Relaxed structures: PbZrO3

In PbZrO3, every Pb atom was replaced by Mg, Ge, Sr or Ba. Each began in the structure of PbZrO3, and the atoms and the lattice relaxed within its symmetry.

PbZrO3 (Amm2), unstable to distortion according to a learned potential, relaxed in PBE (GPAW):
{"group": "Amm2", "cell": {"a": 4.153, "b": 5.914, "c": 6.067}, "sites": [["O", "2a", 0, 0, 0.5579], ["O", "4e", 0.5, 0.2361, 0.7967], ["Pb", "2a", 0, 0, 0.9479], ["Zr", "2b", 0.5, 0, 0.5077]]}

GeZrO3 (Amm2), unstable to distortion according to a learned potential, relaxed in PBE (GPAW):
{"group": "Amm2", "cell": {"a": 4.023, "b": 5.821, "c": 6.156}, "sites": [["Ge", "2a", 0, 0, 0.8982], ["O", "2a", 0, 0, 0.588], ["O", "4e", 0.5, 0.2288, 0.8083], ["Zr", "2b", 0.5, 0, 0.5042]]}

BaZrO3 (Cmmm), held on the lattice of PbZrO3, relaxed in PBE (GPAW):
{"group": "Cmmm", "cell": {"a": 5.914, "b": 6.067, "c": 4.153}, "sites": [["Ba", "2b", 0, 0.5, 0], ["O", "2a", 0, 0, 0], ["O", "4f", 0.25, 0.25, 0.5], ["Zr", "2d", 0, 0, 0.5]]}
